Relaxed structures: Ba2H3Br

In Ba2H3Br, every Ba atom was replaced by Ca or Sr. Each began in the structure of Ba2H3Br, and the atoms and the lattice relaxed within its symmetry.

Ba2H3Br (P-3m1), relaxed in BLYP (VASP):
{"group": "P-3m1", "cell": {"a": 4.532, "c": 7.896}, "sites": [["Ba", "2d", "1/3", "2/3", 0.1936], ["Br", "1b", 0, 0, 0.5], ["H", "1a", 0, 0, 0], ["H", "2d", "1/3", "2/3", 0.8533]]}

Ba2H3Br (P-3m1), relaxed in SOGGA (VASP):
{"group": "P-3m1", "cell": {"a": 4.373, "c": 7.417}, "sites": [["Ba", "2d", "1/3", "2/3", 0.1987], ["Br", "1b", 0, 0, 0.5], ["H", "1a", 0, 0, 0], ["H", "2d", "1/3", "2/3", 0.8485]]}

Ca2H3Br (P-3m1), relaxed in SOGGA (VASP):
{"group": "P-3m1", "cell": {"a": 3.849, "c": 6.71}, "sites": [["Br", "1b", 0, 0, 0.5], ["Ca", "2d", "1/3", "2/3", 0.1875], ["H", "1a", 0, 0, 0], ["H", "2d", "1/3", "2/3", 0.85]]}

Ca2H3Br (P-3m1), relaxed in BLYP (SIESTA):
{"group": "P-3m1", "cell": {"a": 3.964, "c": 7.061}, "sites": [["Br", "1b", 0, 0, 0.5], ["Ca", "2d", "1/3", "2/3", 0.1817], ["H", "1a", 0, 0, 0], ["H", "2d", "1/3", "2/3", 0.8548]]}

Sr2H3Br (P-3m1), relaxed in BLYP (VASP):
{"group": "P-3m1", "cell": {"a": 4.234, "c": 7.462}, "sites": [["Br", "1b", 0, 0, 0.5], ["H", "1a", 0, 0, 0], ["H", "2d", "1/3", "2/3", 0.8521], ["Sr", "2d", "1/3", "2/3", 0.1879]]}

Sr2H3Br (P-3m1), relaxed in SOGGA (VASP):
{"group": "P-3m1", "cell": {"a": 4.11, "c": 7.06}, "sites": [["Br", "1b", 0, 0, 0.5], ["H", "1a", 0, 0, 0], ["H", "2d", "1/3", "2/3", 0.8478], ["Sr", "2d", "1/3", "2/3", 0.1936]]}

Sr2H3Br (P-3m1), relaxed in HSE06 (our DFT code):
{"group": "P-3m1", "cell": {"a": 4.165, "c": 7.242}, "sites": [["Br", "1b", 0, 0, 0.5], ["H", "1a", 0, 0, 0], ["H", "2d", "1/3", "2/3", 0.8488], ["Sr", "2d", "1/3", "2/3", 0.1906]]}

Sr2H3Br (P-3m1), held on the lattice of Ba2H3Br, relaxed in r2SCAN (our DFT code):
{"group": "P-3m1", "cell": {"a": 4.457, "c": 7.623}, "sites": [["Br", "1b", 0, 0, 0.5], ["H", "1a", 0, 0, 0], ["H", "2d", "1/3", "2/3", 0.8559], ["Sr", "2d", "1/3", "2/3", 0.1852]]}

Sr2H3Br (P-3m1), held on the lattice of Ba2H3Br, relaxed in PBEsol (our DFT code):
{"group": "P-3m1", "cell": {"a": 4.386, "c": 7.468}, "sites": [["Br", "1b", 0, 0, 0.5], ["H", "1a", 0, 0, 0], ["H", "2d", "1/3", "2/3", 0.8553], ["Sr", "2d", "1/3", "2/3", 0.1871]]}

Sr2H3Br (P-3m1), held on the lattice of Ba2H3Br, relaxed in SOGGA (VASP):
{"group": "P-3m1", "cell": {"a": 4.373, "c": 7.418}, "sites": [["Br", "1b", 0, 0, 0.5], ["H", "1a", 0, 0, 0], ["H", "2d", "1/3", "2/3", 0.8541], ["Sr", "2d", "1/3", "2/3", 0.1883]]}

Sr2H3Br (P-3m1), held on the lattice of Ba2H3Br, relaxed in HSE06 (our DFT code):
{"group": "P-3m1", "cell": {"a": 4.45, "c": 7.65}, "sites": [["Br", "1b", 0, 0, 0.5], ["H", "1a", 0, 0, 0], ["H", "2d", "1/3", "2/3", 0.857], ["Sr", "2d", "1/3", "2/3", 0.184]]}

Sr2H3Br (P-3m1), held on the lattice of Ba2H3Br, relaxed in BLYP (SIESTA):
{"group": "P-3m1", "cell": {"a": 4.551, "c": 7.893}, "sites": [["Br", "1b", 0, 0, 0.5], ["H", "1a", 0, 0, 0], ["H", "2d", "1/3", "2/3", 0.8608], ["Sr", "2d", "1/3", "2/3", 0.1811]]}
